Relaxed structures: Rh3Pt5

One point defect at a time was put into Rh3Pt5: Rh-on-Pt antisite (next to 4 Pt and 8 Rh); Pt vacancy (next to 6 Pt and 6 Rh). The perfect cell has 32 atoms. Its lattice was held, and the atoms relaxed.

A neutral Rh-on-Pt antisite (next to 4 Pt and 8 Rh) in Rh3Pt5 (C2), 32-atom cell, relaxed in r2SCAN:
32
Lattice="-7.7699 0 0 0 7.7699 0 -1.9425 1.9425 -7.7918" pbc="T T T"
Pt -3.886 3.886 -7.791
Rh -5.81 9.694 -7.788
Rh -7.77 1.937 -5.889
Rh -3.884 1.926 -5.894
Pt -5.823 3.884 -5.877
Pt -1.946 3.884 -5.883
Rh -7.772 5.833 -5.893
Rh -3.883 5.845 -5.898
Pt -5.815 7.77 -5.88
Pt -1.954 7.77 -5.886
Pt -5.826 1.941 -3.887
Pt -1.944 1.94 -3.891
Pt -7.772 3.886 -3.905
Pt -3.883 3.886 -3.901
Pt -5.826 5.829 -3.89
Pt -1.944 5.829 -3.899
Pt -7.772 7.769 -3.9
Pt -3.883 7.769 -3.893
Rh -7.775 1.942 -1.902
Rh -3.879 1.941 -1.898
Pt -5.828 3.889 -1.915
Pt -1.943 3.897 -1.912
Rh -7.787 5.828 -1.898
Rh -3.868 5.829 -1.894
Pt -5.828 7.766 -1.908
Pt -1.943 7.758 -1.905
Pt -5.826 1.944 0
Rh -3.868 3.902 0
Rh -0.018 3.903 -0.004
Pt -5.826 5.827 -0.001
Rh -1.944 5.826 0
Rh -0.018 7.752 0

A neutral Rh-on-Pt antisite (next to 4 Pt and 8 Rh) in Rh3Pt5 (C2), 32-atom cell, relaxed in PBEsol:
32
Lattice="-7.7262 0 0 0 7.7262 0 -1.9315 1.9315 -7.7476" pbc="T T T"
Rh -5.779 9.642 -7.745
Rh -3.863 1.917 -5.855
Rh -7.728 5.799 -5.853
Rh -3.862 5.81 -5.859
Pt -1.943 7.726 -5.851
Rh -7.727 1.927 -5.85
Pt -5.791 3.863 -5.842
Pt -1.935 3.862 -5.847
Pt -5.783 7.726 -5.847
Pt -5.794 1.93 -3.868
Pt -1.933 1.93 -3.87
Pt -7.728 3.864 -3.879
Pt -3.862 3.864 -3.877
Pt -5.793 5.796 -3.871
Pt -1.933 5.796 -3.877
Pt -7.728 7.725 -3.877
Pt -3.862 7.725 -3.871
Rh -7.731 1.931 -1.898
Rh -3.858 1.93 -1.894
Pt -5.795 3.867 -1.905
Pt -1.932 3.875 -1.901
Rh -7.741 5.795 -1.892
Rh -3.848 5.796 -1.889
Pt -5.795 7.723 -1.901
Pt -1.931 7.715 -1.896
Pt -5.794 1.932 0
Pt -1.932 1.933 0.001
Rh -3.848 3.879 0
Rh -0.016 3.879 -0.003
Pt -5.794 5.794 -0.001
Rh -1.932 5.794 0
Rh -0.016 7.71 0

A neutral Pt vacancy (next to 6 Pt and 6 Rh) in Rh3Pt5 (C2), 32-atom cell, relaxed in r2SCAN:
31
Lattice="-7.7699 0 0 0 7.7699 0 -1.9425 1.9425 -7.7918" pbc="T T T"
Rh -5.834 1.971 -7.788
Rh -5.827 5.798 -7.787
Pt -7.784 7.778 -7.785
Pt -3.87 7.77 -7.785
Rh -1.94 1.991 -7.746
Pt -7.838 3.88 -7.727
Pt -3.821 3.885 -7.734
Rh -1.941 5.78 -7.749
Rh -7.789 1.962 -5.862
Rh -3.865 1.962 -5.888
Pt -5.83 3.882 -5.874
Rh -7.79 5.808 -5.885
Rh -3.867 5.809 -5.9
Pt -5.829 7.771 -5.865
Pt -1.939 7.772 -5.876
Pt -7.821 3.893 -3.952
Pt -3.83 3.889 -3.974
Pt -1.947 5.778 -3.952
Pt -5.825 1.967 -3.886
Pt -1.945 1.992 -3.944
Pt -5.818 5.802 -3.889
Pt -7.795 7.761 -3.893
Pt -3.859 7.762 -3.907
Rh -7.776 1.951 -1.9
Rh -3.879 1.952 -1.942
Pt -5.824 3.875 -1.892
Pt -1.946 3.878 -1.924
Rh -7.776 5.816 -1.933
Rh -3.88 5.819 -1.9
Pt -5.827 7.78 -1.925
Pt -1.943 7.778 -1.896

A neutral Pt vacancy (next to 6 Pt and 6 Rh) in Rh3Pt5 (C2), 32-atom cell, relaxed in PBEsol:
31
Lattice="-7.7262 0 0 0 7.7262 0 -1.9315 1.9315 -7.7476" pbc="T T T"
Rh -5.801 1.956 -7.745
Rh -1.929 1.973 -7.704
Pt -7.79 3.859 -7.685
Pt -3.802 3.863 -7.692
Rh -5.795 5.769 -7.746
Rh -1.93 5.755 -7.709
Pt -7.737 7.733 -7.743
Pt -3.852 7.726 -7.745
Rh -3.848 5.782 -5.861
Rh -7.742 1.945 -5.826
Rh -3.847 1.946 -5.849
Pt -5.796 3.861 -5.841
Rh -7.742 5.78 -5.847
Pt -5.796 7.727 -5.831
Pt -1.929 7.728 -5.841
Pt -5.792 1.953 -3.864
Pt -1.934 1.977 -3.921
Pt -7.772 3.87 -3.926
Pt -3.814 3.866 -3.946
Pt -1.935 5.749 -3.929
Pt -5.787 5.772 -3.869
Pt -7.748 7.718 -3.868
Pt -3.84 7.72 -3.88
Rh -7.732 1.939 -1.893
Rh -3.857 1.94 -1.929
Pt -5.793 3.854 -1.886
Pt -1.934 3.856 -1.916
Rh -7.732 5.784 -1.921
Rh -3.858 5.787 -1.899
Pt -5.795 7.736 -1.912
Pt -1.931 7.734 -1.888
